Relaxed structures: TaNbN2

The amount of C in TaNbN2 was varied, by putting it in place of one N atom (next to 2 Nb and 4 Ta) in cells of 32, 16 and 8 atoms. In each cell the atoms and the lattice relaxed.

C substituting for N (next to 2 Nb and 4 Ta) in TaNbN2 (Pmm2), 6.25% C, relaxed in PBEsol (VASP):
{"group": "Fmm2", "cell": {"a": 11.447, "b": 11.74, "c": 10.174}, "sites": [["C", "4a", 0, 0, 0.3343], ["N", "4a", 0, 0, 0.835], ["N", "8b", 0.25, 0.25, 0.3342], ["N", "8c", 0, 0.1252, 0.081], ["N", "8c", 0, 0.1255, 0.5824], ["N", "8c", 0, 0.2492, 0.8353], ["N", "8d", 0.2493, 0, 0.8351], ["N", "16e", 0.25, 0.1252, 0.582], ["Nb", "8d", 0.1249, 0, 0.1663], ["Nb", "8d", 0.125, 0, 0.6662], ["Nb", "16e", 0.125, 0.2499, 0.1664], ["Ta", "16e", 0.1246, 0.125, 0.4171], ["Ta", "16e", 0.125, 0.1249, 0.917]]}

C substituting for N (next to 2 Nb and 4 Ta) in TaNbN2 (Pmm2), 12.5% C, relaxed in PBEsol (VASP):
{"group": "Fmm2", "cell": {"a": 5.884, "b": 11.435, "c": 10.189}, "sites": [["C", "4a", 0, 0, 0.6655], ["N", "4a", 0, 0, 0.1646], ["N", "8b", 0.25, 0.25, 0.4175], ["N", "8c", 0, 0.25, 0.1658], ["N", "8d", 0.2498, 0, 0.9183], ["Nb", "8c", 0, 0.1248, 0.8335], ["Nb", "8c", 0, 0.1249, 0.3337], ["Ta", "16e", 0.2496, 0.1246, 0.5831]]}

C substituting for N (next to 2 Nb and 4 Ta) in TaNbN2 (Pmm2), 25% C, relaxed in PBEsol (VASP):
8
Lattice="-2.8537 2.9551 0 -2.8537 -2.9551 0 2.8537 0 5.1156" pbc="T T T"
N -2.854 -1.496 0.843
N -2.854 1.496 0.843
Nb -4.285 0 1.705
Nb -1.422 0 1.705
N -2.854 0 3.432
C 0 0 3.406
Ta -1.427 -1.478 4.264
Ta -1.427 1.478 4.264
